CaSn2Zn3O6 (P4mm)

CaSn2Zn3O6 was modelled from MgSn2Zn3O6 (P4mm; itself made from SnO by substitution) by replacing Mg by Ca.

How was it computed?
Structure relaxed by r2SCAN+D3(BJ) in the program VASP. Also run on that structure: SG4 (VASP). Relaxed separately: rev-vdW-DF2 (VASP).

Computing times, on virtual CPUs of a shared Intel Xeon server
Method | k-points | One run
r2SCAN+D3(BJ) (VASP) | 9×9×3 | 4.2 min on 6 CPUs
rev-vdW-DF2 (VASP) | 9×9×3 | 2.7 min on 4 CPUs
SG4 (VASP) | 9×9×3 | 6.8 min on 1 CPU
HSE06+D3(BJ) (VASP) | 10×10×4 | 2.5 h on 16 CPUs
One run is the wall time to compute the 12-atom cell from scratch, at fixed geometry with those k-points, plus any analysis of its bands, orbitals and charges, which differs between methods. HSE06+D3(BJ) (VASP) takes its exact exchange from every second k-point along each axis.

An atom moved by 1.0 Å as the cell relaxed, so its bonds may not be those that it was built with. A machine-learned potential finds that this structure, once disturbed, distorts and gains at least 119 meV per atom. Optical values are for the mean permittivity over polarisations, from direct transitions, broadened by 0.1 eV or more, and lack excitons, local fields and phonons. They have a k-mesh of their own (18×18×6), which can leave them a few per cent off. In tests on transparent crystals, the index at 589 nm was typically 11% too high in PBEsol and 6% too high in r2SCAN. In tests on known crystals, the index and extinction at 193 nm were typically 0.1 off, and at times 0.6. SG4 is a GGA for solids, built on the semiclassical atom's expansion to fourth order.

Where are the atoms?
The crystal is tetragonal (P4mm). Its primitive cell in extended XYZ format, in Å:
12
Lattice="3.8963 0 0 0 3.8963 0 0 0 12.3365" pbc="T T T"
O 1.948 0 11.895
O 0 1.948 11.895
O 1.948 0 4.301
O 0 1.948 4.301
O 1.948 0 8.571
O 0 1.948 8.571
Ca 1.948 1.948 3.238
Zn 1.948 1.948 8.624
Zn 0 0 7.944
Zn 1.948 1.948 11.209
Sn 0 0 0.544
Sn 0 0 5.263

What does the calculation predict?
Property | Method and value
Formation energy (eV/atom) | r2SCAN+D3(BJ) gives −1.570, rev-vdW-DF2 gives −1.529
Volume per atom (Å³) | r2SCAN+D3(BJ) gives 15.61, rev-vdW-DF2 gives 16.21
Reflectance at 589 nm (%) | r2SCAN+D3(BJ) gives 18.6, rev-vdW-DF2 gives 20.0, SG4 gives 20.9
Refractive index at 589 nm | r2SCAN+D3(BJ) gives 2.48, rev-vdW-DF2 gives 2.51, SG4 gives 2.61
Extinction coefficient at 193 nm | r2SCAN+D3(BJ) gives 1.19, rev-vdW-DF2 gives 0.97, SG4 gives 0.88

It has no band gap in r2SCAN+D3(BJ).